Relaxed structures: WMoTe4

The Mo and W atoms of WMoTe4 were arranged in different patterns on the sites that they share. All patterns used one cell of 24 atoms with 8 of these sites, and the atoms and the lattice relaxed.

WMoTe4 (P3m1), relaxed in rev-vdW-DF2 (VASP):
{"group": "P3m1", "cell": {"a": 3.535, "c": 56.34}, "sites": [["Mo", "1b", "1/3", "2/3", 0.062], ["Mo", "1b", "1/3", "2/3", 0.5627], ["Mo", "1b", "1/3", "2/3", 0.8125], ["Mo", "1c", "2/3", "1/3", 0.4377], ["Te", "1b", "1/3", "2/3", 0.1546], ["Te", "1b", "1/3", "2/3", 0.2194], ["Te", "1b", "1/3", "2/3", 0.4054], ["Te", "1b", "1/3", "2/3", 0.4699], ["Te", "1b", "1/3", "2/3", 0.6553], ["Te", "1b", "1/3", "2/3", 0.72], ["Te", "1b", "1/3", "2/3", 0.9049], ["Te", "1b", "1/3", "2/3", 0.9696], ["Te", "1c", "2/3", "1/3", 0.0298], ["Te", "1c", "2/3", "1/3", 0.0942], ["Te", "1c", "2/3", "1/3", 0.2801], ["Te", "1c", "2/3", "1/3", 0.3448], ["Te", "1c", "2/3", "1/3", 0.5305], ["Te", "1c", "2/3", "1/3", 0.5949], ["Te", "1c", "2/3", "1/3", 0.7803], ["Te", "1c", "2/3", "1/3", 0.8447], ["W", "1b", "1/3", "2/3", 0.3124], ["W", "1c", "2/3", "1/3", 0.187], ["W", "1c", "2/3", "1/3", 0.6876], ["W", "1c", "2/3", "1/3", 0.9372]]}
